Relaxed structures: IrCuGe2

Films of IrCuGe2 with (010) faces were cut to different thicknesses. Each has the bulk's composition, and bare surfaces. Indices refer to the conventional cell of the ordered crystal (Pnnm). On the hexagonal axes of the simpler crystal in which Cu and Ir aren't told apart, (010) is of the type {10-10}. The in-plane lattice was held at the bulk's, and all atoms relaxed.

The (010) surface of IrCuGe2 (Pnnm), 6.6 Å film, relaxed in PBEsol (GPAW):
8
Lattice="3.7569 0 0 0 5.0582 0 0 0 18.4263" pbc="T T F"
Ge 1.878 2.466 6.729
Cu 0 3.856 7.498
Ir 0 1.335 7.716
Ge 1.878 4.989 8.558
Ge 0 2.46 9.868
Ir 1.878 3.864 10.71
Cu 1.878 1.327 10.928
Ge 0 4.995 11.697

The (010) surface of IrCuGe2 (Pnnm), 9.8 Å film, relaxed in PBEsol (GPAW):
12
Lattice="3.7569 0 0 0 5.0582 0 0 0 21.7053" pbc="T T F"
Ge 1.878 2.367 6.659
Cu 0 3.836 7.405
Ir 0 1.301 7.696
Ge 1.878 4.949 8.612
Ge 0 2.541 9.775
Cu 1.878 1.265 10.853
Ir 1.878 3.794 10.853
Ge 0 5.046 11.93
Ge 1.878 2.638 13.094
Ir 0 1.228 14.009
Cu 0 3.752 14.3
Ge 1.878 0.162 15.046

The (010) surface of IrCuGe2 (Pnnm), 13.1 Å film, relaxed in PBEsol (GPAW):
16
Lattice="3.7569 0 0 0 5.0582 0 0 0 24.9843" pbc="T T F"
Ge 1.878 2.333 6.639
Cu 0 3.854 7.385
Ir 0 1.335 7.725
Ge 1.878 4.936 8.574
Ge 0 2.632 9.771
Cu 1.878 1.27 10.715
Ir 1.878 3.822 10.868
Ge 0 0.051 11.967
Ge 1.878 2.58 13.017
Ir 0 1.292 14.116
Cu 0 3.799 14.269
Ge 1.878 0.103 15.213
Ge 0 2.406 16.41
Ir 1.878 3.864 17.259
Cu 1.878 1.325 17.6
Ge 0 4.862 18.346
